Relaxed structures: MgScCu2

Films of MgScCu2 with (110) faces were cut to different thicknesses. Each has the bulk's composition, and bare surfaces. The in-plane lattice was held at the bulk's, and all atoms relaxed.

The (110) surface of MgScCu2 (Fm-3m), 4.5 Å film, relaxed in r2SCAN:
8
Lattice="4.4882 0 0 0 6.3473 0 0 0 15.2322" pbc="T T F"
Mg 2.244 0 6.35
Sc 2.244 3.174 6.491
Cu 0 1.655 6.765
Cu 0 4.692 6.765
Cu 2.244 1.519 8.467
Cu 2.244 4.829 8.467
Sc 0 0 8.741
Mg 0 3.174 8.882

The (110) surface of MgScCu2 (Fm-3m), 4.5 Å film, relaxed in PBEsol:
8
Lattice="4.4595 0 0 0 6.3066 0 0 0 15.2322" pbc="T T F"
Mg 2.23 0 6.316
Sc 2.23 3.153 6.501
Cu 0 1.671 6.782
Cu 0 4.635 6.782
Cu 2.23 1.482 8.451
Cu 2.23 4.825 8.451
Sc 0 0 8.731
Mg 0 3.153 8.916

The (110) surface of MgScCu2 (Fm-3m), 4.5 Å film, relaxed in r2SCAN+D3(BJ):
8
Lattice="4.4505 0 0 0 6.294 0 0 0 15.2322" pbc="T T F"
Mg 2.225 0 6.348
Sc 2.225 3.147 6.443
Cu 0 1.614 6.77
Cu 0 4.68 6.77
Cu 2.225 1.533 8.462
Cu 2.225 4.761 8.462
Sc 0 0 8.789
Mg 0 3.147 8.884

The (110) surface of MgScCu2 (Fm-3m), 6.7 Å film, relaxed in r2SCAN:
12
Lattice="4.4882 0 0 0 6.3473 0 0 0 17.4644" pbc="T T F"
Mg 2.244 0 6.501
Sc 2.244 3.174 6.501
Cu 0 1.61 6.657
Cu 0 4.737 6.657
Sc 0 0 8.732
Cu 2.244 1.662 8.732
Mg 0 3.174 8.732
Cu 2.244 4.685 8.732
Cu 0 1.61 10.807
Cu 0 4.737 10.807
Mg 2.244 0 10.964
Sc 2.244 3.174 10.963

The (110) surface of MgScCu2 (Fm-3m), 6.7 Å film, relaxed in PBEsol:
12
Lattice="4.4595 0 0 0 6.3066 0 0 0 17.4644" pbc="T T F"
Mg 2.23 0 6.498
Sc 2.23 3.153 6.512
Cu 0 1.608 6.666
Cu 0 4.699 6.666
Sc 0 0 8.732
Cu 2.23 1.647 8.732
Mg 0 3.153 8.732
Cu 2.23 4.66 8.732
Cu 0 1.608 10.799
Cu 0 4.699 10.799
Mg 2.23 0 10.967
Sc 2.23 3.153 10.952

The (110) surface of MgScCu2 (Fm-3m), 6.7 Å film, relaxed in r2SCAN+D3(BJ):
12
Lattice="4.4505 0 0 0 6.294 0 0 0 17.4644" pbc="T T F"
Mg 2.225 0 6.495
Sc 2.225 3.147 6.486
Cu 0 1.591 6.656
Cu 0 4.703 6.656
Sc 0 0 8.732
Cu 2.225 1.651 8.732
Mg 0 3.147 8.732
Cu 2.225 4.643 8.732
Cu 0 1.591 10.808
Cu 0 4.703 10.808
Mg 2.225 0 10.969
Sc 2.225 3.147 10.978

The (110) surface of MgScCu2 (Fm-3m), 8.9 Å film, relaxed in r2SCAN:
16
Lattice="4.4882 0 0 0 6.3473 0 0 0 19.6966" pbc="T T F"
Sc 2.244 3.174 6.401
Mg 2.244 0 6.454
Cu 0 1.675 6.717
Cu 0 4.673 6.717
Cu 2.244 1.647 8.586
Cu 2.244 4.7 8.586
Sc 0 0 8.753
Mg 0 3.174 8.848
Mg 2.244 0 10.849
Sc 2.244 3.174 10.943
Cu 0 1.527 11.111
Cu 0 4.821 11.111
Cu 2.244 1.499 12.979
Cu 2.244 4.848 12.979
Mg 0 3.174 13.242
Sc 0 0 13.296

The (110) surface of MgScCu2 (Fm-3m), 8.9 Å film, relaxed in PBEsol:
16
Lattice="4.4595 0 0 0 6.3066 0 0 0 19.6966" pbc="T T F"
Sc 2.23 3.153 6.391
Mg 2.23 0 6.457
Cu 0 1.696 6.749
Cu 0 4.611 6.749
Cu 2.23 1.648 8.57
Cu 2.23 4.658 8.57
Sc 0 0 8.75
Mg 0 3.153 8.89
Mg 2.23 0 10.807
Sc 2.23 3.153 10.946
Cu 0 1.505 11.126
Cu 0 4.802 11.126
Cu 2.23 1.458 12.948
Cu 2.23 4.849 12.948
Mg 0 3.153 13.24
Sc 0 0 13.306

The (110) surface of MgScCu2 (Fm-3m), 8.9 Å film, relaxed in r2SCAN+D3(BJ):
16
Lattice="4.4505 0 0 0 6.294 0 0 0 19.6966" pbc="T T F"
Mg 2.225 0 6.449
Sc 2.225 3.147 6.388
Cu 0 1.644 6.724
Cu 0 4.65 6.724
Cu 2.225 1.631 8.583
Cu 2.225 4.663 8.583
Sc 0 0 8.769
Mg 0 3.147 8.846
Mg 2.225 0 10.851
Sc 2.225 3.147 10.927
Cu 0 1.516 11.114
Cu 0 4.778 11.114
Cu 2.225 1.503 12.973
Cu 2.225 4.791 12.973
Mg 0 3.147 13.248
Sc 0 0 13.308
